Relaxed structures: TiVO4

In a sheet of TiVO4, a fraction x of the Ti atoms was replaced by Hf. Every composition used one cell of 12 atoms with 2 of these sites, and the atoms and the in-plane lattice relaxed.

A sheet of HfTiV2O8, spin-polarized, unstable to distortion according to a learned potential, relaxed in PBEsol (GPAW):
12
Lattice="3.0077 5.1927 0 -6.0154 0 0 0 0 14.9676" pbc="T T F"
O -2.944 1.683 6.509
O -0.064 1.683 6.509
O -1.504 4.351 6.534
O 1.504 4.424 6.522
V -3.008 0 7.484
V 0 0 7.484
Ti -1.504 2.596 7.484
Hf 1.504 2.596 7.484
O -4.512 0.768 8.446
O -1.504 0.841 8.433
O -2.944 3.51 8.459
O -0.064 3.51 8.459

A sheet of HfVO4, spin-polarized, relaxed in PBEsol (GPAW):
12
Lattice="3.0987 5.2784 0 -6.1975 0 0 0 0 14.9938" pbc="T T F"
O -3.099 1.673 6.517
O 0 1.673 6.517
O -1.549 4.492 6.55
O 1.549 4.492 6.55
V -3.099 0 7.497
V 0 0 7.497
Hf -1.549 2.639 7.497
Hf 1.549 2.639 7.497
O -4.648 0.787 8.444
O -1.549 0.787 8.444
O -3.099 3.606 8.477
O 0 3.606 8.477
